Relaxed structures: B6C3SeS2

One point defect at a time was put into a sheet of B6C3SeS2: S-on-B antisite (3-fold site); B-on-C antisite; Se-on-S antisite. The perfect cell has 36 atoms. Its lattice was held, and the atoms relaxed.

A neutral S-on-B antisite (3-fold site) in a sheet of B6C3SeS2, 36-atom cell, spin-polarized, relaxed in PBEsol (GPAW):
36
Lattice="-8.6241 0 0 4.3121 -7.4687 0 0 0 15.778" pbc="T T F"
Se -1.437 -5.809 6.365
Se -5.739 -3.314 6.398
Se -1.44 -0.831 6.395
S -4.31 -5.806 6.608
S 1.437 -5.806 6.573
S -2.879 -3.317 6.599
S 0.002 -3.321 6.573
S -7.184 -0.83 6.608
S -4.312 -0.835 6.599
B -2.897 -6.652 7.469
B 0.042 -6.657 7.48
B 2.862 -6.587 7.468
B -4.272 -4.168 7.517
B 1.397 -4.172 7.486
B -1.432 -4.104 7.48
B -2.923 -1.688 7.511
B 0.039 -1.697 7.468
B -5.746 -1.615 7.517
C -2.784 -6.587 9.081
C -0.003 -6.635 9.109
C 2.784 -6.592 9.089
C -1.435 -4.154 9.109
C 1.437 -4.149 9.114
C -0.005 -1.762 9.089
C -2.876 -1.661 9.149
B 0 -4.979 9.234
C -4.313 -4.146 9.153
C -5.747 -1.662 9.153
B -5.76 -4.941 9.263
B -2.863 -4.941 9.263
B -7.159 -2.518 9.263
B -4.313 -2.49 9.273
B -1.466 -2.517 9.261
B -5.71 -0.009 9.263
B -2.912 -0.011 9.261
S -0.011 -0.006 9.769

A neutral B-on-C antisite in a sheet of B6C3SeS2, 36-atom cell, spin-polarized, relaxed in PBEsol (GPAW):
36
Lattice="-8.6241 0 0 4.3121 -7.4687 0 0 0 15.778" pbc="T T F"
Se -1.436 -5.808 6.377
Se -5.745 -3.317 6.391
Se -1.445 -0.834 6.418
S -4.313 -5.81 6.577
S 1.437 -5.812 6.597
S -2.872 -3.312 6.616
S -0.003 -3.318 6.597
S -7.188 -0.831 6.577
S -4.305 -0.831 6.616
B -2.913 -6.661 7.477
B 0.036 -6.659 7.504
B 2.877 -6.593 7.501
B -4.274 -4.175 7.496
B 1.401 -4.171 7.487
B -1.436 -4.108 7.504
B 0.041 -1.681 7.501
B -5.753 -1.613 7.496
B -2.92 -1.686 7.575
C -2.873 -6.638 9.105
C -0.015 -6.616 9.124
C 2.888 -6.621 9.122
C -4.321 -4.168 9.118
C -1.425 -4.174 9.124
C 1.441 -4.147 9.114
C -5.771 -1.658 9.118
C 0.022 -1.657 9.122
B -4.309 -7.467 9.259
B -1.444 -7.462 9.258
B 1.431 -7.394 9.311
B -2.872 -4.989 9.258
B -0.002 -4.98 9.256
B 2.872 -4.977 9.256
B -4.38 -2.529 9.302
B -1.376 -2.533 9.311
B 1.438 -2.493 9.256
B -2.863 -1.653 9.285

A neutral Se-on-S antisite in a sheet of B6C3SeS2, 36-atom cell, relaxed in PBEsol (GPAW):
36
Lattice="-8.6241 0 0 4.3121 -7.4687 0 0 0 15.778" pbc="T T F"
Se -4.312 -5.809 6.413
Se -1.417 -5.812 6.409
Se -5.757 -3.3 6.409
Se -1.45 -0.846 6.409
S 1.421 -5.815 6.623
S -2.872 -3.302 6.623
S 0 -3.319 6.612
S -7.173 -0.841 6.623
S -4.312 -0.83 6.627
B -2.878 -6.68 7.497
B 0.037 -6.659 7.523
B 2.841 -6.616 7.497
B 1.399 -4.174 7.511
B -4.275 -4.131 7.497
B -1.439 -4.103 7.511
B -2.911 -1.682 7.523
B 0.041 -1.681 7.511
B -5.751 -1.617 7.523
C -2.875 -6.635 9.123
C 2.878 -6.641 9.123
C -4.316 -4.151 9.123
C -1.438 -4.153 9.137
C 1.44 -4.148 9.137
C -0.003 -1.658 9.137
C -0.003 -6.637 9.151
C -5.749 -1.664 9.151
C -2.871 -1.658 9.151
B -1.438 -7.466 9.277
B 4.311 -7.467 9.258
B -5.748 -4.979 9.258
B -2.876 -4.981 9.258
B -0.002 -4.98 9.276
B -7.185 -2.491 9.276
B -4.314 -2.491 9.277
B -1.437 -2.487 9.276
B -2.872 -0.001 9.277
